Relaxed structures: Cd6S3Se2Te

A uniaxial stress strained Cd6S3Se2Te along [1-100]. Positive strain is tensile. Indices refer to the conventional cell of the ordered crystal (P31m). On the hexagonal axes of the simpler crystal in which Se and Te aren't told apart, [1-100] is of the type <11-20>. The atoms and the rest of the lattice relaxed, so that the only stress is the imposed one.

Cd6S3Se2Te (P31m), -3% uniaxial strain along [1-100], relaxed in PBE (VASP):
{"group": "Cm", "cell": {"a": 7.611, "b": 12.621, "c": 7.141, "beta": 90.15}, "sites": [["Cd", "2a", 0.3489, 0, 0.4819], ["Cd", "2a", 0.4988, 0.5, 0.0281], ["Cd", "4b", 0.3258, 0.3259, 0.4823], ["Cd", "4b", 0.4989, 0.1667, 0.0061], ["S", "2a", 0.332, 0, 0.123], ["S", "4b", 0.3249, 0.3309, 0.123], ["Se", "4b", 0.0068, 0.333, 0.6291], ["Te", "2a", 0.0075, 0, 0.6301]]}

Cd6S3Se2Te (P31m), -1.5% uniaxial strain along [1-100], relaxed in PBE (VASP):
{"group": "Cm", "cell": {"a": 7.563, "b": 12.816, "c": 7.117, "beta": 90.08}, "sites": [["Cd", "2a", 0.3488, 0, 0.4828], ["Cd", "2a", 0.4993, 0.5, 0.0287], ["Cd", "4b", 0.3258, 0.3258, 0.4831], ["Cd", "4b", 0.4993, 0.1667, 0.0071], ["S", "2a", 0.3349, 0, 0.1222], ["S", "4b", 0.3279, 0.331, 0.1222], ["Se", "4b", 0.0035, 0.3332, 0.6283], ["Te", "2a", 0.0039, 0, 0.6289]]}

Cd6S3Se2Te (P31m), +1.5% uniaxial strain along [1-100], relaxed in PBE (VASP):
{"group": "Cm", "cell": {"a": 7.46, "b": 13.207, "c": 7.068, "beta": 90.1}, "sites": [["Cd", "2a", 0.1519, 0.5, 0.4848], ["Cd", "2a", 0.499, 0.5, 0.0298], ["Cd", "4b", 0.1746, 0.1743, 0.4845], ["Cd", "4b", 0.499, 0.1666, 0.0088], ["S", "2a", 0.1588, 0.5, 0.1208], ["S", "4b", 0.1656, 0.169, 0.1208], ["Se", "4b", 0.0038, 0.3335, 0.6268], ["Te", "2a", 0.0042, 0, 0.6269]]}

Cd6S3Se2Te (P31m), +3% uniaxial strain along [1-100], relaxed in PBE (VASP):
{"group": "Cm", "cell": {"a": 7.407, "b": 13.402, "c": 7.043, "beta": 90.2}, "sites": [["Cd", "2a", 0.1526, 0.5, 0.4858], ["Cd", "2a", 0.4977, 0.5, 0.0303], ["Cd", "4b", 0.1752, 0.1744, 0.4851], ["Cd", "4b", 0.4978, 0.1666, 0.0095], ["S", "2a", 0.1552, 0.5, 0.1202], ["S", "4b", 0.1621, 0.1689, 0.1201], ["Se", "4b", 0.0078, 0.3336, 0.6261], ["Te", "2a", 0.0087, 0, 0.626]]}

Cd6S3Se2Te (P31m), +3% uniaxial strain along [1-100], other dimensions held, relaxed in PBE (VASP):
{"group": "Cm", "cell": {"a": 7.512, "b": 13.402, "c": 7.093, "beta": 90.0}, "sites": [["Cd", "2a", 0.1522, 0.5, 0.5141], ["Cd", "2a", 0.4987, 0.5, 0.9705], ["Cd", "4b", 0.1746, 0.1744, 0.5146], ["Cd", "4b", 0.4989, 0.1666, 0.9907], ["S", "2a", 0.1579, 0.5, 0.8793], ["S", "4b", 0.1647, 0.1689, 0.8793], ["Se", "4b", 0.0047, 0.3335, 0.3743], ["Te", "2a", 0.0053, 0, 0.3744]]}
